Relaxed structures: AlP

Films of AlP with (110) faces were cut to different thicknesses. Each has the bulk's composition, and bare surfaces. The in-plane lattice was held at the bulk's, and all atoms relaxed.

The (110) surface of AlP (F-43m), 5.8 Å film, relaxed in PBE (VASP):
6
Lattice="5.5055 0 0 0 3.893 0 0 0 16.893" pbc="T T F"
P 4.127 0 6.319
Al 2.966 1.946 6.872
Al 5.273 0 8.447
P 1.187 1.946 8.447
Al 2.966 1.946 10.021
P 4.127 0 10.574

The (110) surface of AlP (F-43m), 9.7 Å film, relaxed in PBE (VASP):
10
Lattice="5.5055 0 0 0 3.893 0 0 0 20.7861" pbc="T T F"
P 4.168 0 6.324
Al 3.054 1.946 6.954
Al 5.376 0 8.372
P 1.253 1.946 8.451
P 4.056 0 10.393
Al 2.653 1.946 10.393
P 1.253 1.946 12.336
Al 5.376 0 12.414
Al 3.054 1.946 13.832
P 4.168 0 14.462

The (110) surface of AlP (F-43m), 13.6 Å film, relaxed in PBE (VASP):
14
Lattice="5.5055 0 0 0 3.893 0 0 0 24.6791" pbc="T T F"
P 4.193 0 6.32
Al 3.08 1.946 6.956
Al 5.411 0 8.36
P 1.285 1.946 8.46
P 4.073 0 10.371
Al 2.684 1.946 10.41
Al 5.424 0 12.34
P 1.297 1.946 12.34
P 4.073 0 14.308
Al 2.684 1.946 14.269
P 1.285 1.946 16.219
Al 5.411 0 16.319
Al 3.08 1.946 17.723
P 4.193 0 18.359

The (110) surface of AlP (F-43m), 17.5 Å film, relaxed in PBE (VASP):
18
Lattice="5.5055 0 0 0 3.893 0 0 0 28.5722" pbc="T T F"
P 4.208 0 6.318
Al 3.096 1.946 6.957
Al 5.427 0 8.358
P 1.301 1.946 8.462
P 4.088 0 10.368
Al 2.698 1.946 10.414
Al 5.445 0 12.329
P 1.317 1.946 12.348
P 4.077 0 14.286
Al 2.701 1.946 14.286
Al 5.445 0 16.243
P 1.317 1.946 16.225
P 4.088 0 18.204
Al 2.698 1.946 18.158
P 1.301 1.946 20.111
Al 5.427 0 20.214
Al 3.096 1.946 21.615
P 4.208 0 22.254
